Computed properties of Cd3Ga2O6 (R3m)

The starting structure is that of Zn3In2O6 (R3m), with Zn replaced by Cd and In replaced by Ga.

How was it computed?
The geometry is from PBEsol (Quantum ESPRESSO, 50 Ry cutoff) under symmetry constraints. Single-point runs followed with mBJ (VASP). Values from the machine-learned potential SevenNet-0 follow a separate relaxation.

Computing times, on virtual CPUs of a shared server
Method | k-points | One run
PBEsol (Quantum ESPRESSO) | 10×10×10 | 3.4 min on 16 CPUs
mBJ (VASP) | 10×10×10 | not given
SevenNet-0 | n/a | under 1 s on 1 CPU
One run is the wall time to compute the 11-atom cell from scratch, at fixed geometry with those k-points, plus any analysis of its bands, orbitals and charges, which differs between methods.

Where are the atoms?
The crystal is trigonal (R3m). Its primitive cell in extended XYZ format, in Å:
11
Lattice="-1.6609 2.8768 0 1.6609 2.8768 0 -1.6609 -0.9589 -15.1285" pbc="T T T"
O -1.661 2.877 -4.161
O 0 1.918 -11.194
O 0 1.918 -6.113
O -1.661 2.877 -8.083
O 0 1.918 -1.03
O -1.661 2.877 -14.35
Ga -1.661 2.877 -0.138
Ga -1.661 2.877 -6.13
Cd 0 1.918 -3.231
Cd -1.661 2.877 -12.175
Cd 0 1.918 -9.035

Cd has 4 O at 2.13 to 2.20 Å.

What does the calculation predict?
Band gap (eV): PBEsol gives 0.00, mBJ gives 1.05
Formation energy (eV/atom): PBEsol gives −1.321, SevenNet-0 gives −1.306
Volume per atom (Å³): PBEsol gives 13.14, SevenNet-0 gives 13.83
Bulk modulus (GPa): SevenNet-0 gives 117
Harmonic-mean electron mass (m_e): mBJ gives 0.330
Harmonic-mean hole mass (m_e): mBJ gives 2.13

It has no band gap in PBEsol. Local-orbital LDA in the program SIESTA disagrees on the formation energy, giving −1.684 eV/atom.

What is known of its stability?
At 0 K, SevenNet-0 finds no imaginary vibration in a supercell of 44 atoms.